Relaxed structures: Cu2NI

Films of Cu2NI with (100) faces were cut to different thicknesses. Each has the bulk's composition, and bare surfaces. Indices refer to the conventional cell of the ordered crystal (C2). On the tetragonal axes of the simpler crystal in which N and I aren't told apart, (100) is of the type {112}. The in-plane lattice was held at the bulk's, and all atoms relaxed.

The (100) surface of Cu2NI (C2), 9.3 Å film, relaxed in PBEsol (VASP):
16
Lattice="5.0639 0 0 0 6.5327 0 0 0 22.0145" pbc="T T F"
I 3.45 3.451 6.547
Cu 4.166 1.411 7.718
N 4.532 6.212 7.958
Cu 3.327 5.043 8.568
Cu 0.781 5.582 8.997
I 1.098 1.65 9.436
N 2.086 4.611 9.827
Cu 0.815 3.807 10.875
Cu 3.347 4.414 11.14
N 4.618 3.61 12.188
I 3.63 0.038 12.579
Cu 3.313 2.639 13.017
Cu 0.795 3.178 13.447
N 2.001 2.009 14.056
Cu 1.634 0.277 14.297
I 0.918 4.77 15.467
